Relaxed structures from a DFT study of Zn on Hf's site in HfS2 (P-3m1)

They can include metastable forms and reference structures, such as a clean host or a free molecule. Learned potentials proposed many of the starting structures, and made any amorphous part.

A periodic cell (HfS2), relaxed in r2SCAN+rVV10:
{"group": "P-3m1", "cell": {"a": 3.63, "c": 5.88}, "sites": [["Hf", "1a", 0, 0, 0], ["S", "2d", "1/3", "2/3", 0.2429]]}

A periodic cell (17 Hf, 36 S and 1 Zn atoms, charge -2), relaxed in r2SCAN+rVV10:
54
Lattice="10.8913 0 0 5.4457 9.4321 0 0 0 11.7602" pbc="T T T"
Zn 0.004 0.007 0.023
Hf 3.671 6.348 0.007
Hf 12.784 9.428 0.005
Hf 10.896 6.288 0.053
S 3.645 2.101 1.424
S 7.252 2.105 1.431
S 10.898 2.112 1.437
S 5.452 5.229 1.433
S 9.069 5.233 1.425
S 12.716 5.228 1.426
S 7.278 8.376 1.437
S 10.892 8.398 1.425
S 14.508 8.373 1.452
S 1.816 1.05 4.45
S 9.076 1.05 4.449
S 5.448 1.051 4.45
S 3.632 4.192 4.45
S 7.262 4.191 4.449
S 10.893 4.191 4.449
S 5.447 7.338 4.448
S 9.077 7.337 4.449
S 12.708 7.338 4.447
Hf 0 0.001 5.88
Hf 3.631 0.002 5.88
Hf 7.263 0 5.88
Hf 1.816 3.144 5.883
Hf 5.446 3.145 5.885
Hf 9.078 3.143 5.881
Hf 3.633 6.289 5.877
Hf 7.26 6.288 5.878
Hf 10.893 6.288 5.875
S 3.632 2.096 7.313
S 7.261 2.095 7.312
S 10.892 2.096 7.312
S 5.445 5.241 7.312
S 9.077 5.241 7.309
S 12.708 5.241 7.31
S 7.262 8.383 7.309
S 10.892 8.383 7.31
S 14.522 8.382 7.311
S 5.456 1.032 10.336
S 1.841 1.059 10.316
S 9.069 1.053 10.326
S 3.625 4.207 10.332
S 7.276 4.201 10.334
S 10.894 4.207 10.321
S 5.449 7.318 10.327
S 9.092 7.327 10.322
S 12.697 7.331 10.329
Hf 1.787 3.087 11.748
Hf 5.452 3.145 11.705
Hf 9.118 3.083 11.758
Hf 7.234 6.351 11.757
Hf 9.012 9.429 11.753

A periodic cell (17 Hf, 36 S and 1 Zn atoms), relaxed in r2SCAN+rVV10:
54
Lattice="10.8913 0 0 5.4457 9.4321 0 0 0 11.7602" pbc="T T T"
Hf 5.498 3.144 0.037
Hf 3.689 6.385 0.02
Hf 7.277 6.345 0.102
Hf 9.089 9.415 0.291
S 11.214 1.762 0.873
S 7.407 2.12 1.366
S 9.138 5.108 1.355
S 3.687 2.214 1.496
S 5.454 5.247 1.466
S 12.692 5.308 1.471
S 7.269 8.299 1.54
S 10.944 8.385 1.497
S 14.413 8.351 1.487
S 1.819 1.056 4.444
S 5.45 1.056 4.445
S 9.087 1.058 4.436
S 3.632 4.196 4.447
S 10.897 4.189 4.44
S 12.711 7.339 4.448
S 7.264 4.197 4.451
S 5.452 7.341 4.452
S 9.082 7.337 4.456
Hf 0.003 0.006 5.878
Hf 3.637 0.006 5.878
Hf 7.269 0.005 5.875
Hf 1.821 3.148 5.881
Hf 9.078 3.147 5.883
Hf 5.445 3.15 5.88
Hf 3.636 6.292 5.877
Hf 7.262 6.295 5.885
Hf 10.9 6.289 5.881
S 3.629 2.097 7.325
S 7.26 2.099 7.307
S 10.899 2.1 7.316
S 5.447 5.242 7.311
S 9.082 5.244 7.314
S 12.715 5.242 7.312
S 7.266 8.397 7.321
S 10.898 8.389 7.31
S 14.526 8.387 7.305
S 8.993 1.011 10.206
S 3.731 4.204 10.286
S 7.252 4.226 10.268
S 10.969 4.298 10.262
S 5.48 7.183 10.268
S 12.724 7.33 10.312
S 5.312 1.036 10.408
S 9.048 7.466 10.404
S 1.419 1.148 10.843
Hf 9.048 3.138 11.481
Hf 7.303 0.035 11.662
Hf 12.86 3.425 11.73
Hf 10.861 6.335 11.736
Zn 16.056 8.952 11.721

A periodic cell (17 Hf, 36 S and 1 Zn atoms, charge -1, atomic moments summing to 0.7 μB), relaxed in r2SCAN+rVV10:
54
Lattice="10.8913 0 0 5.4457 9.4321 0 0 0 11.7602" pbc="T T T"
Zn 0.12 0.003 0.022
Hf 7.24 0.004 0.011
Hf 10.878 6.289 0.019
Hf 9.107 3.124 0.067
S 3.623 2.094 1.422
S 10.901 2.109 1.441
S 5.433 5.238 1.418
S 9.059 5.26 1.44
S 12.714 5.254 1.415
S 7.283 8.38 1.432
S 10.864 8.385 1.433
S 14.509 8.398 1.396
S 7.23 2.103 1.451
S 1.817 1.055 4.441
S 5.45 1.054 4.445
S 9.082 1.052 4.439
S 3.635 4.194 4.447
S 7.266 4.194 4.443
S 10.898 4.193 4.441
S 5.447 7.342 4.441
S 9.081 7.34 4.444
S 12.716 7.341 4.44
Hf 0.005 0.005 5.874
Hf 3.629 0.005 5.873
Hf 7.268 0.006 5.874
Hf 1.818 3.145 5.878
Hf 5.452 3.149 5.881
Hf 9.083 3.147 5.871
Hf 3.638 6.291 5.878
Hf 7.263 6.293 5.872
Hf 10.894 6.288 5.87
S 3.636 2.1 7.308
S 7.272 2.099 7.312
S 10.89 2.098 7.309
S 5.452 5.244 7.31
S 9.079 5.243 7.303
S 12.711 5.244 7.307
S 7.262 8.386 7.305
S 10.896 8.387 7.3
S 14.526 8.389 7.308
S 5.453 1.049 10.317
S 1.852 1.075 10.284
S 3.618 4.192 10.317
S 7.275 4.169 10.34
S 10.867 4.195 10.332
S 5.442 7.343 10.331
S 9.07 7.331 10.306
S 12.678 7.339 10.32
S 9.106 1.01 10.421
Hf 3.559 0.012 11.724
Hf 1.788 3.099 11.745
Hf 5.442 3.149 11.738
Hf 3.65 6.314 11.71
Hf 7.225 6.339 11.734

A periodic cell (17 Hf, 36 S and 1 Zn atoms), relaxed in r2SCAN+rVV10:
54
Lattice="10.8913 0 0 5.4457 9.4321 0 0 0 11.7602" pbc="T T T"
Hf 5.404 3.172 0.03
Hf 12.672 3.159 0.089
Hf 9.069 3.169 0.228
Zn 0.591 0.35 0.635
S 14.718 8.781 0.782
S 5.345 5.334 1.324
S 12.8 5.376 1.333
S 3.616 2.073 1.454
S 7.141 2.059 1.475
S 9.039 5.261 1.452
S 7.411 8.207 1.538
S 10.865 8.315 1.455
S 10.936 2.32 1.687
S 5.423 1.015 4.444
S 9.053 1.022 4.444
S 3.6 4.159 4.448
S 7.243 4.161 4.444
S 5.418 7.317 4.442
S 12.684 7.312 4.443
S 1.793 1.025 4.457
S 10.87 4.18 4.473
S 9.065 7.306 4.459
Hf 5.424 3.111 5.872
Hf 9.054 3.117 5.886
Hf 12.681 3.118 5.894
Hf 7.24 6.261 5.875
Hf 10.87 6.269 5.901
Hf 14.498 6.258 5.878
Hf 9.053 9.402 5.881
Hf 12.684 9.405 5.877
Hf 16.313 9.41 5.886
S 3.609 2.067 7.314
S 7.24 2.064 7.321
S 10.861 2.067 7.332
S 5.425 5.205 7.295
S 9.049 5.212 7.321
S 12.688 5.216 7.324
S 7.236 8.357 7.306
S 10.873 8.37 7.319
S 14.497 8.357 7.31
S 5.516 7.148 10.104
S 12.581 7.35 10.238
S 5.358 1.085 10.283
S 3.582 4.098 10.257
S 9.072 7.339 10.28
S 1.756 1.066 10.429
S 7.323 4.047 10.374
S 10.803 4.083 10.384
S 9.224 0.619 10.799
Hf 3.673 6.274 11.402
Hf 7.184 6.288 11.595
Hf 6.961 0.018 11.732
Hf 10.877 6.25 11.72
Hf 8.945 9.39 11.754

A periodic cell (17 Hf, 36 S and 1 Zn atoms), relaxed in r2SCAN+rVV10:
54
Lattice="10.8913 0 0 5.4457 9.4321 0 0 0 11.7602" pbc="T T T"
Hf 12.724 3.188 0.065
Hf 9.11 3.204 0.248
Zn 0.589 0.361 0.393
S 14.697 8.753 0.871
S 5.391 5.347 1.304
S 12.828 5.397 1.314
S 3.662 2.097 1.422
S 9.069 5.304 1.443
S 10.879 8.338 1.434
S 7.174 2.086 1.461
S 7.393 8.284 1.456
S 10.994 2.31 1.634
S 1.81 1.063 4.427
S 5.45 1.055 4.416
S 9.078 1.063 4.413
S 3.628 4.206 4.421
S 7.262 4.203 4.414
S 10.893 4.213 4.442
S 5.439 7.357 4.408
S 9.084 7.352 4.43
S 12.711 7.359 4.413
Hf 5.448 3.151 5.844
Hf 7.258 6.304 5.845
Hf 3.629 0.019 5.851
Hf 7.266 0.018 5.851
Hf 10.887 0.014 5.856
Hf 9.072 3.155 5.856
Hf 12.71 3.156 5.863
Hf 10.896 6.311 5.865
Hf 14.523 6.306 5.852
S 3.637 2.111 7.287
S 7.26 2.106 7.296
S 10.883 2.106 7.297
S 5.446 5.245 7.268
S 9.072 5.254 7.284
S 12.713 5.256 7.292
S 7.26 8.4 7.276
S 10.896 8.411 7.285
S 14.519 8.4 7.29
S 5.538 7.191 10.096
S 3.631 4.139 10.233
S 12.616 7.377 10.219
S 1.861 1.142 10.325
S 5.423 1.106 10.253
S 9.106 7.363 10.253
S 7.373 4.071 10.357
S 10.829 4.099 10.376
S 9.303 0.591 10.862
Hf 3.703 6.302 11.401
Hf 7.22 6.32 11.571
Hf 3.541 0.004 11.71
Hf 6.995 0.03 11.738
Hf 5.452 3.202 11.75
Hf 10.909 6.275 11.69

A periodic cell (17 Hf, 36 S and 1 Zn atoms, charge -1, atomic moments summing to 0.7 μB), relaxed in r2SCAN+rVV10:
54
Lattice="10.8913 0 0 5.4457 9.4321 0 0 0 11.7602" pbc="T T T"
Hf 9.084 3.079 0
Hf 14.499 6.309 0.045
Hf 12.727 9.374 0.073
S 10.897 2.037 1.357
S 3.6 2.067 1.377
S 7.233 2.09 1.438
S 5.437 5.205 1.427
S 9.042 5.219 1.409
S 12.657 5.168 1.409
S 7.217 8.399 1.36
S 10.81 8.355 1.412
S 14.421 8.303 1.494
S 1.791 1.028 4.42
S 5.42 1.029 4.423
S 9.049 1.028 4.426
S 3.606 4.171 4.423
S 7.235 4.172 4.425
S 10.866 4.17 4.422
S 5.42 7.315 4.425
S 9.048 7.316 4.422
S 12.679 7.313 4.428
Hf 5.421 3.124 5.857
Hf 9.05 3.123 5.855
Hf 12.682 3.121 5.855
Hf 7.235 6.268 5.857
Hf 10.862 6.266 5.855
Hf 14.496 6.266 5.858
Hf 9.049 9.412 5.854
Hf 12.679 9.411 5.857
Hf 16.313 9.411 5.853
S 3.607 2.075 7.285
S 7.237 2.075 7.291
S 10.864 2.075 7.287
S 5.421 5.218 7.29
S 9.049 5.218 7.289
S 12.678 5.217 7.289
S 7.236 8.363 7.287
S 10.862 8.361 7.288
S 14.495 8.365 7.288
S 1.883 1.075 10.204
S 5.488 1.013 10.321
S 3.63 4.215 10.311
S 7.246 4.16 10.313
S 10.848 4.176 10.288
S 5.397 7.321 10.332
S 9.052 7.292 10.281
S 12.679 7.312 10.339
S 9.091 0.982 10.377
Zn 5.552 9.422 11.598
Hf 1.792 3.083 11.669
Hf 5.438 3.122 11.719
Hf 7.204 6.316 11.73
Hf 9.015 9.424 11.668
Hf 10.851 6.255 11.756

A periodic cell (17 Hf, 36 S and 1 Zn atoms, charge -1, atomic moments summing to 0.7 μB), relaxed in r2SCAN+rVV10:
54
Lattice="10.8913 0 0 5.4457 9.4321 0 0 0 11.7602" pbc="T T T"
Hf 12.735 3.215 0.008
Hf 10.89 6.296 0.014
Hf 3.691 6.366 0.008
Hf 7.267 6.343 0.087
Hf 9.027 9.396 0.17
S 10.943 1.938 1.225
S 7.311 2.096 1.397
S 9.115 5.155 1.413
S 12.71 5.246 1.447
S 14.491 8.394 1.413
S 3.658 2.143 1.475
S 5.44 5.227 1.453
S 7.334 8.308 1.532
S 10.943 8.374 1.453
S 1.831 1.054 4.446
S 9.094 1.058 4.445
S 10.91 4.195 4.45
S 12.726 7.339 4.446
S 5.458 1.061 4.451
S 3.641 4.198 4.453
S 7.274 4.2 4.454
S 5.465 7.345 4.451
S 9.088 7.343 4.464
Hf 0.018 0.01 5.879
Hf 3.644 0.013 5.885
Hf 7.277 0.005 5.875
Hf 1.83 3.144 5.884
Hf 5.456 3.157 5.887
Hf 9.088 3.152 5.884
Hf 3.651 6.299 5.881
Hf 7.268 6.296 5.893
Hf 10.91 6.298 5.882
S 3.644 2.103 7.327
S 7.271 2.1 7.307
S 10.905 2.1 7.317
S 5.454 5.245 7.321
S 9.094 5.248 7.316
S 12.727 5.242 7.31
S 7.277 8.395 7.322
S 10.906 8.394 7.314
S 14.537 8.393 7.308
S 8.96 1.073 10.192
S 3.648 4.18 10.321
S 7.255 4.225 10.325
S 10.931 4.228 10.298
S 5.476 7.28 10.316
S 12.713 7.316 10.316
S 5.359 1.027 10.366
S 9.077 7.364 10.375
S 1.709 1.019 10.501
Zn 16.05 9.33 11.542
Hf 9.074 3.109 11.641
Hf 7.293 0.008 11.699
Hf 5.45 3.13 11.749

A periodic cell (17 Hf, 36 S and 1 Zn atoms, charge -2), relaxed in r2SCAN+rVV10:
54
Lattice="10.8913 0 0 5.4457 9.4321 0 0 0 11.7602" pbc="T T T"
Hf 3.685 6.337 0.003
Hf 10.912 6.272 0.053
Zn 5.445 9.331 0.275
S 3.665 2.099 1.406
S 7.281 2.106 1.419
S 10.92 2.085 1.408
S 5.481 5.223 1.433
S 9.094 5.212 1.414
S 12.739 5.207 1.409
S 10.91 8.393 1.404
S 14.478 8.346 1.493
S 7.34 8.366 1.461
S 1.829 1.042 4.441
S 5.461 1.045 4.442
S 9.091 1.042 4.444
S 3.645 4.186 4.444
S 7.275 4.186 4.443
S 10.908 4.184 4.442
S 5.462 7.332 4.443
S 9.091 7.331 4.444
S 12.719 7.33 4.446
Hf 1.829 3.135 5.875
Hf 5.46 3.14 5.878
Hf 9.091 3.137 5.874
Hf 3.647 6.283 5.872
Hf 7.275 6.282 5.873
Hf 10.904 6.28 5.871
Hf 5.46 9.427 5.877
Hf 9.09 9.429 5.872
Hf 12.721 9.427 5.875
S 3.646 2.09 7.305
S 7.276 2.091 7.306
S 10.905 2.09 7.306
S 5.46 5.236 7.307
S 9.089 5.232 7.305
S 12.722 5.232 7.303
S 7.277 8.377 7.303
S 10.904 8.377 7.304
S 14.535 8.377 7.305
S 5.487 1.038 10.318
S 9.08 1.041 10.318
S 1.901 1.064 10.281
S 3.66 4.214 10.322
S 7.293 4.209 10.321
S 10.914 4.202 10.302
S 9.115 7.314 10.313
S 12.724 7.319 10.327
S 5.473 7.374 10.374
Hf 3.592 0.001 11.711
Hf 7.352 0.002 11.741
Hf 1.816 3.057 11.704
Hf 5.477 3.141 11.705
Hf 9.136 3.062 11.712
Hf 7.254 6.342 11.758

A periodic cell (17 Hf, 36 S and 1 Zn atoms, charge -2), relaxed in r2SCAN+rVV10:
54
Lattice="10.8913 0 0 5.4457 9.4321 0 0 0 11.7602" pbc="T T T"
Hf 10.892 6.29 0.062
Zn 0.02 0.012 0.799
S 3.631 2.097 1.42
S 7.258 2.101 1.423
S 5.448 5.235 1.422
S 9.055 5.228 1.395
S 12.729 5.227 1.395
S 10.892 8.413 1.395
S 10.886 2.213 1.509
S 7.357 8.325 1.511
S 14.442 8.341 1.507
S 1.815 1.047 4.462
S 5.447 1.048 4.456
S 9.079 1.047 4.461
S 3.63 4.192 4.456
S 7.263 4.191 4.455
S 10.893 4.195 4.465
S 5.447 7.339 4.46
S 9.079 7.335 4.464
S 12.706 7.335 4.462
Hf 0 -0.001 5.901
Hf 3.632 0.001 5.89
Hf 7.261 0 5.89
Hf 1.816 3.143 5.892
Hf 5.446 3.144 5.889
Hf 9.077 3.143 5.891
Hf 3.632 6.287 5.888
Hf 7.261 6.286 5.888
Hf 10.893 6.288 5.891
S 3.633 2.096 7.321
S 7.26 2.095 7.319
S 10.892 2.097 7.324
S 5.446 5.237 7.319
S 9.075 5.238 7.321
S 12.71 5.238 7.322
S 7.265 8.381 7.321
S 10.892 8.385 7.322
S 14.519 8.38 7.322
S 5.448 1.043 10.322
S 1.822 1.052 10.335
S 9.053 1.064 10.322
S 3.629 4.198 10.324
S 7.257 4.193 10.322
S 10.891 4.208 10.308
S 5.448 7.313 10.326
S 9.09 7.33 10.308
S 12.696 7.332 10.313
Hf 3.559 0.017 11.705
Hf 7.34 0.019 11.709
Hf 1.794 3.074 11.704
Hf 5.444 3.14 11.73
Hf 9.096 3.072 11.703
Hf 3.686 6.349 11.71
Hf 7.209 6.344 11.705

A periodic cell (35 Hf, 72 S and 1 Zn atoms, charge -1, atomic moments summing to 0.7 μB), relaxed in r2SCAN+rVV10:
108
Lattice="10.8913 -6.2881 -5.8801 0 12.5762 -5.8801 10.8913 6.2881 5.8801" pbc="T T T"
S 10.885 -2.087 -7.329
S 9.068 1.046 -7.315
S 12.694 1.046 -7.314
S 7.246 4.192 -7.316
S 10.882 4.189 -7.316
S 14.511 4.191 -7.314
S 5.433 7.342 -7.311
S 9.061 7.339 -7.316
S 12.699 7.337 -7.314
S 16.324 7.338 -7.312
S 3.628 10.476 -7.319
S 7.243 10.478 -7.311
S 10.878 10.482 -7.313
S 14.514 10.475 -7.312
S 18.138 10.475 -7.314
Hf 12.653 -3.212 -5.884
Hf 10.881 -0.025 -5.87
Hf 14.495 -0.025 -5.879
Hf 9.063 3.137 -5.884
Hf 12.696 3.136 -5.882
Hf 16.324 3.145 -5.876
Hf 7.243 6.291 -5.883
Hf 10.878 6.289 -5.891
Hf 14.517 6.291 -5.88
Hf 18.151 6.316 -5.874
Hf 5.413 9.445 -5.862
Hf 9.059 9.439 -5.881
Hf 12.699 9.439 -5.881
Hf 16.346 9.441 -5.863
Hf 19.997 9.509 -5.869
Hf 18.23 12.575 -5.878
S 9.06 -1.043 -4.457
S 7.249 2.094 -4.456
S 5.434 5.24 -4.454
S 9.065 5.241 -4.454
S 12.691 5.239 -4.452
S 10.876 8.382 -4.452
S 12.695 11.528 -4.45
S 10.883 -4.161 -4.442
S 12.698 -1.044 -4.449
S 10.879 2.097 -4.449
S 14.509 2.096 -4.448
S 16.322 5.239 -4.446
S 3.62 8.379 -4.445
S 7.25 8.383 -4.446
S 14.504 8.381 -4.445
S 18.136 8.379 -4.44
S 1.822 11.52 -4.437
S 5.438 11.532 -4.446
S 9.064 11.529 -4.449
S 16.32 11.527 -4.449
S 19.925 11.512 -4.43
S 1.835 1.066 -1.455
S 5.442 1.046 -1.435
S 9.064 1.049 -1.43
S 12.694 1.049 -1.431
S 16.322 1.046 -1.434
S 19.934 1.056 -1.444
S 3.623 4.202 -1.435
S 7.251 4.194 -1.433
S 10.877 4.195 -1.428
S 14.506 4.194 -1.436
S 18.138 4.195 -1.439
S 5.435 7.337 -1.426
S 9.065 7.335 -1.425
S 12.693 7.336 -1.428
S 16.323 7.336 -1.434
S 7.249 10.481 -1.425
S 10.879 10.479 -1.43
S 14.509 10.482 -1.432
S 9.058 13.621 -1.425
S 12.697 13.619 -1.432
S 10.877 16.734 -1.441
Zn 0.036 -0.001 -0.007
Hf 3.538 0.001 -0.004
Hf 7.221 -0.001 0
Hf 10.88 0 0
Hf 14.539 0 -0.002
Hf 5.414 3.133 -0.017
Hf 9.06 3.139 0.001
Hf 12.7 3.138 0.001
Hf 16.347 3.131 -0.018
Hf 20.001 3.068 -0.01
Hf 7.244 6.285 0.005
Hf 10.88 6.288 0.011
Hf 14.517 6.284 0
Hf 18.152 6.26 -0.007
Hf 9.062 9.438 0.005
Hf 12.698 9.44 0.001
Hf 16.323 9.431 -0.003
Hf 10.879 12.601 -0.011
Hf 14.494 12.603 0
Hf 12.652 15.79 -0.002
S 3.626 2.099 1.437
S 7.244 2.098 1.43
S 10.879 2.095 1.433
S 14.513 2.098 1.43
S 18.14 2.101 1.433
S 5.433 5.235 1.433
S 9.064 5.239 1.437
S 12.699 5.239 1.435
S 16.326 5.237 1.429
S 7.247 8.384 1.438
S 10.882 8.387 1.436
S 14.511 8.385 1.434
S 9.066 11.529 1.435
S 12.693 11.53 1.433
S 10.883 14.666 1.446

A periodic cell (35 Hf, 72 S and 1 Zn atoms, charge -2), relaxed in r2SCAN+rVV10:
108
Lattice="10.8913 -6.2881 -5.8801 0 12.5762 -5.8801 10.8913 6.2881 5.8801" pbc="T T T"
Zn 10.895 6.292 -11.752
S 10.895 -2.086 -7.326
S 9.082 1.045 -7.311
S 12.71 1.044 -7.31
S 7.263 4.19 -7.315
S 10.896 4.187 -7.311
S 14.528 4.19 -7.316
S 5.448 7.34 -7.311
S 9.076 7.338 -7.309
S 12.715 7.338 -7.309
S 16.341 7.34 -7.309
S 3.643 10.474 -7.325
S 7.261 10.475 -7.312
S 10.895 10.482 -7.316
S 14.529 10.476 -7.309
S 18.147 10.474 -7.325
Hf 9.13 -3.224 -5.885
Hf 7.279 -0.029 -5.879
Hf 10.895 -0.03 -5.865
Hf 5.45 3.144 -5.88
Hf 9.076 3.135 -5.882
Hf 12.716 3.135 -5.882
Hf 3.619 6.315 -5.878
Hf 7.254 6.287 -5.882
Hf 10.896 6.287 -5.888
Hf 14.535 6.286 -5.881
Hf 5.423 9.447 -5.865
Hf 9.076 9.441 -5.882
Hf 12.713 9.441 -5.881
Hf 16.368 9.446 -5.864
Hf 1.775 9.515 -5.882
Hf 20.013 9.515 -5.88
Hf 7.237 12.572 -5.879
Hf 10.895 12.574 -5.88
Hf 14.554 12.575 -5.878
Hf 18.248 12.57 -5.881
S 12.716 -1.045 -4.452
S 7.263 2.095 -4.451
S 10.896 2.099 -4.451
S 14.527 2.093 -4.451
S 9.08 5.24 -4.453
S 12.71 5.239 -4.452
S 7.269 8.382 -4.451
S 10.894 8.382 -4.452
S 14.521 8.381 -4.451
S 10.897 -4.167 -4.438
S 9.075 -1.046 -4.45
S 5.448 5.237 -4.449
S 16.341 5.236 -4.449
S 3.636 8.378 -4.447
S 18.153 8.376 -4.446
S 1.843 11.515 -4.434
S 5.457 11.53 -4.449
S 9.083 11.528 -4.448
S 12.708 11.529 -4.448
S 16.332 11.529 -4.447
S 19.944 11.513 -4.431
S 5.459 1.048 -1.427
S 9.082 1.044 -1.43
S 12.708 1.045 -1.43
S 16.333 1.045 -1.429
S 1.846 1.061 -1.449
S 19.947 1.059 -1.445
S 3.635 4.199 -1.436
S 7.274 4.196 -1.431
S 10.896 4.193 -1.428
S 14.517 4.196 -1.431
S 18.154 4.197 -1.432
S 5.45 7.338 -1.431
S 9.08 7.334 -1.427
S 12.709 7.335 -1.427
S 16.342 7.337 -1.43
S 7.262 10.48 -1.429
S 10.895 10.47 -1.431
S 14.528 10.481 -1.429
S 9.076 13.618 -1.428
S 12.715 13.619 -1.43
S 10.893 16.743 -1.442
Hf 3.542 -0.005 -0.003
Hf 1.772 3.064 -0.008
Hf 5.426 3.137 -0.016
Hf 9.078 3.134 0.001
Hf 12.714 3.134 0.001
Hf 16.361 3.132 -0.016
Hf 3.622 6.258 0
Hf 7.254 6.288 0.002
Hf 10.895 6.287 0.009
Hf 14.536 6.288 0.002
Hf 5.448 9.431 0
Hf 9.075 9.44 0.002
Hf 12.716 9.44 0.002
Hf 7.28 12.602 0.003
Hf 10.896 12.599 -0.015
S 3.64 2.099 1.432
S 7.261 2.098 1.428
S 10.896 2.09 1.435
S 14.528 2.098 1.432
S 18.15 2.099 1.433
S 5.452 5.238 1.435
S 9.075 5.236 1.43
S 12.715 5.236 1.43
S 16.339 5.237 1.433
S 7.26 8.385 1.434
S 10.896 8.388 1.431
S 14.53 8.386 1.434
S 9.083 11.528 1.433
S 12.709 11.528 1.434
S 10.895 14.665 1.434

A periodic cell (36 Hf and 72 S atoms), relaxed in r2SCAN+rVV10:
108
Lattice="10.8913 -6.2881 -5.8801 0 12.5762 -5.8801 10.8913 6.2881 5.8801" pbc="T T T"
S 10.891 -2.096 -7.313
S 9.076 1.049 -7.313
S 12.707 1.049 -7.313
S 7.261 4.192 -7.313
S 10.891 4.193 -7.313
S 14.522 4.192 -7.313
S 5.446 7.336 -7.313
S 9.076 7.336 -7.313
S 12.706 7.337 -7.313
S 16.337 7.336 -7.313
S 3.63 10.481 -7.313
S 7.261 10.481 -7.313
S 10.891 10.481 -7.313
S 14.521 10.481 -7.313
S 18.152 10.481 -7.313
Hf 9.076 -3.144 -5.88
Hf 7.261 0 -5.88
Hf 10.891 0 -5.881
Hf 5.446 3.144 -5.88
Hf 9.076 3.144 -5.88
Hf 12.707 3.144 -5.88
Hf 3.63 6.288 -5.88
Hf 7.261 6.288 -5.88
Hf 10.891 6.288 -5.879
Hf 14.522 6.288 -5.88
Hf 1.815 9.432 -5.88
Hf 5.446 9.432 -5.881
Hf 9.076 9.432 -5.88
Hf 12.706 9.432 -5.88
Hf 16.337 9.432 -5.881
S 10.891 -4.193 -4.447
S 9.076 -1.048 -4.447
S 12.706 -1.048 -4.448
S 7.261 2.096 -4.447
S 10.891 2.095 -4.448
S 14.522 2.096 -4.447
S 5.446 5.24 -4.447
S 9.076 5.239 -4.447
S 12.707 5.239 -4.447
S 16.337 5.24 -4.447
S 3.631 8.384 -4.448
S 7.261 8.384 -4.448
S 10.891 8.384 -4.447
S 14.522 8.384 -4.448
S 18.152 8.384 -4.448
S 1.815 11.528 -4.447
S 5.446 11.527 -4.448
S 9.076 11.528 -4.447
S 12.707 11.528 -4.447
S 16.337 11.528 -4.448
S 19.968 11.528 -4.447
S 1.815 1.049 -1.433
S 5.446 1.049 -1.432
S 9.076 1.048 -1.433
S 12.706 1.049 -1.433
S 16.337 1.049 -1.432
S 19.967 1.049 -1.433
S 3.631 4.192 -1.433
S 7.261 4.192 -1.432
S 10.891 4.192 -1.433
S 14.522 4.192 -1.432
S 18.152 4.192 -1.433
S 5.446 7.337 -1.433
S 9.076 7.337 -1.433
S 12.707 7.337 -1.433
S 16.337 7.337 -1.433
S 7.261 10.481 -1.433
S 10.891 10.481 -1.433
S 14.522 10.48 -1.433
S 9.076 13.625 -1.433
S 12.706 13.624 -1.433
S 10.891 16.769 -1.433
Hf 0 0 0
Hf 3.63 0 0
Hf 7.261 0 0
Hf 10.891 0 0
Hf 14.521 0 0
Hf 18.152 0 0
Hf 1.815 3.144 0
Hf 5.446 3.144 0.001
Hf 9.076 3.144 0
Hf 12.706 3.144 0
Hf 16.337 3.144 0.001
Hf 3.631 6.288 0
Hf 7.261 6.288 0
Hf 10.891 6.288 -0.001
Hf 14.522 6.288 0
Hf 5.446 9.432 0
Hf 9.076 9.432 0
Hf 12.707 9.432 0
Hf 7.261 12.576 0
Hf 10.891 12.576 0.001
Hf 9.076 15.72 0
S 3.63 2.095 1.433
S 7.261 2.095 1.433
S 10.891 2.096 1.433
S 14.521 2.095 1.433
S 18.152 2.096 1.433
S 5.446 5.24 1.433
S 9.076 5.24 1.433
S 12.706 5.24 1.433
S 16.337 5.24 1.433
S 7.261 8.384 1.433
S 10.891 8.383 1.432
S 14.522 8.384 1.433
S 9.076 11.528 1.433
S 12.707 11.528 1.433
S 10.891 14.672 1.433
